Relaxed structures: Zr2AlC

Films of Zr2AlC with (11-20) faces were cut to different thicknesses. Each has the bulk's composition, and bare surfaces. Indices refer to the conventional cell of the ordered crystal (R-3m). The in-plane lattice was held at the bulk's, and all atoms relaxed.

Zr2AlC (R-3m), relaxed in r2SCAN:
{"group": "R-3m", "cell": {"a": 3.316, "c": 21.789}, "sites": [["Al", "3a", 0, 0, 0], ["C", "3b", 0, 0, 0.5], ["Zr", "6c", 0, 0, 0.225]]}

Zr2AlC (R-3m), relaxed in PBEsol:
{"group": "R-3m", "cell": {"a": 3.287, "c": 21.676}, "sites": [["Al", "3a", 0, 0, 0], ["C", "3b", 0, 0, 0.5], ["Zr", "6c", 0, 0, 0.2248]]}

The (11-20) surface of Zr2AlC (R-3m), 4.9 Å film, relaxed in r2SCAN:
12
Lattice="7.5119 -0.0067 0 -1.4591 5.5556 0 0 0 16.2871" pbc="T T F"
C 3.756 -0.003 6.599
Zr 2.123 1.428 6.562
Zr 3.93 4.12 6.562
Al -0.73 2.778 6.749
Al 0 0 8.144
Zr 4.761 1.218 8.144
C 3.026 2.774 8.144
Zr 1.292 4.331 8.144
Al -0.73 2.778 9.538
C 3.756 -0.003 9.689
Zr 2.123 1.428 9.725
Zr 3.93 4.12 9.725

The (11-20) surface of Zr2AlC (R-3m), 4.9 Å film, relaxed in PBEsol:
12
Lattice="7.4704 -0.0002 0 -1.4463 5.5068 0 0 0 16.2871" pbc="T T F"
C 3.735 0 6.606
Zr 2.114 1.429 6.578
Zr 3.911 4.077 6.578
Al -0.723 2.753 6.745
Al 0 0 8.144
Zr 4.734 1.213 8.144
C 3.012 2.753 8.144
Zr 1.29 4.293 8.144
Al -0.723 2.753 9.542
C 3.735 0 9.681
Zr 2.114 1.429 9.71
Zr 3.911 4.077 9.71

The (11-20) surface of Zr2AlC (R-3m), 6.6 Å film, relaxed in r2SCAN:
16
Lattice="7.5119 -0.0067 0 -1.4591 5.5556 0 0 0 17.9307" pbc="T T F"
Zr 2.122 1.402 6.514
Zr 3.931 4.147 6.514
C 3.756 -0.003 6.6
Al -0.73 2.778 6.986
C 3.026 2.774 7.997
Al 0 0 8.077
Zr 4.744 1.201 8.17
Zr 1.309 4.347 8.17
Zr 2.038 1.57 9.761
Zr 4.014 3.979 9.761
C 3.756 -0.003 9.934
Al -0.73 2.778 9.853
Al 0 0 10.944
C 3.026 2.774 11.331
Zr 4.66 1.369 11.417
Zr 1.392 4.18 11.417

The (11-20) surface of Zr2AlC (R-3m), 6.6 Å film, relaxed in PBEsol:
16
Lattice="7.4704 -0.0002 0 -1.4463 5.5068 0 0 0 17.9307" pbc="T T F"
Zr 2.118 1.411 6.533
Zr 3.906 4.096 6.533
C 3.735 0 6.612
Al -0.723 2.753 6.99
C 3.012 2.753 8.027
Al 0 0 8.062
Zr 4.713 1.196 8.18
Zr 1.311 4.311 8.18
Zr 2.034 1.557 9.751
Zr 3.99 3.949 9.751
C 3.735 0 9.903
Al -0.723 2.753 9.869
Al 0 0 10.941
C 3.012 2.753 11.319
Zr 4.629 1.342 11.398
Zr 1.395 4.164 11.398

The (11-20) surface of Zr2AlC (R-3m), 8.2 Å film, relaxed in r2SCAN:
20
Lattice="7.5119 -0.0067 0 -1.4591 5.5556 0 0 0 19.5742" pbc="T T F"
Zr 2.1 1.399 6.541
Zr 3.953 4.149 6.541
C 3.756 -0.003 6.59
Al -0.73 2.778 6.927
C 3.026 2.774 8.031
Al 0 0 8.116
Zr 4.738 1.22 8.133
Zr 1.315 4.329 8.133
C 3.756 -0.003 9.787
Zr 2.05 1.553 9.787
Al -0.73 2.778 9.787
Zr 4.003 3.996 9.787
Zr 4.738 1.22 11.442
Zr 1.315 4.329 11.442
Al 0 0 11.458
C 3.026 2.774 11.543
Al -0.73 2.778 12.647
C 3.756 -0.003 12.984
Zr 2.1 1.399 13.033
Zr 3.953 4.149 13.033

The (11-20) surface of Zr2AlC (R-3m), 8.2 Å film, relaxed in PBEsol:
20
Lattice="7.4704 -0.0002 0 -1.4463 5.5068 0 0 0 19.5742" pbc="T T F"
C 3.735 0 6.607
Zr 2.094 1.405 6.572
Zr 3.931 4.101 6.572
Al -0.723 2.753 6.948
Al 0 0 8.133
Zr 4.711 1.211 8.146
C 3.012 2.753 8.064
Zr 1.313 4.296 8.146
C 3.735 0 9.787
Zr 2.042 1.543 9.787
Al -0.723 2.753 9.787
Zr 3.982 3.964 9.787
Al 0 0 11.441
Zr 4.711 1.211 11.428
Zr 1.313 4.296 11.428
C 3.012 2.753 11.51
Al -0.723 2.753 12.626
C 3.735 0 12.967
Zr 2.094 1.405 13.002
Zr 3.931 4.101 13.002

The (11-20) surface of Zr2AlC (R-3m), 9.9 Å film, relaxed in r2SCAN:
24
Lattice="7.5119 -0.0067 0 -1.4591 5.5556 0 0 0 21.2178" pbc="T T F"
Zr 2.126 1.409 6.501
Zr 3.927 4.14 6.501
C 3.756 -0.003 6.589
Al -0.73 2.778 6.947
Al 0 0 8.045
C 3.026 2.774 8.02
Zr 4.742 1.22 8.143
Zr 1.311 4.329 8.143
C 3.756 -0.003 9.808
Zr 2.046 1.55 9.76
Zr 4.007 3.999 9.76
Al -0.73 2.778 9.901
Al 0 0 11.317
C 3.026 2.774 11.41
Zr 4.736 1.221 11.458
Zr 1.317 4.328 11.458
Zr 2.041 1.551 13.075
Zr 4.012 3.998 13.075
C 3.756 -0.003 13.198
Al -0.73 2.778 13.173
Al 0 0 14.27
C 3.026 2.774 14.629
Zr 4.656 1.362 14.717
Zr 1.397 4.187 14.717

The (11-20) surface of Zr2AlC (R-3m), 9.9 Å film, relaxed in PBEsol:
24
Lattice="7.4704 -0.0002 0 -1.4463 5.5068 0 0 0 21.2178" pbc="T T F"
C 3.735 0 6.614
Zr 2.111 1.409 6.551
Zr 3.913 4.097 6.551
Al -0.723 2.753 6.967
Al 0 0 8.08
C 3.012 2.753 8.059
Zr 4.715 1.213 8.164
Zr 1.309 4.294 8.164
C 3.735 0 9.812
Zr 2.04 1.539 9.764
Zr 3.984 3.967 9.764
Al -0.723 2.753 9.91
Al 0 0 11.308
C 3.012 2.753 11.406
Zr 4.707 1.214 11.454
Zr 1.317 4.293 11.454
Zr 2.033 1.54 13.054
Al -0.723 2.753 13.138
Zr 3.991 3.966 13.054
C 3.735 0 13.159
Al 0 0 14.251
C 3.012 2.753 14.603
Zr 4.636 1.344 14.667
Zr 1.388 4.163 14.667
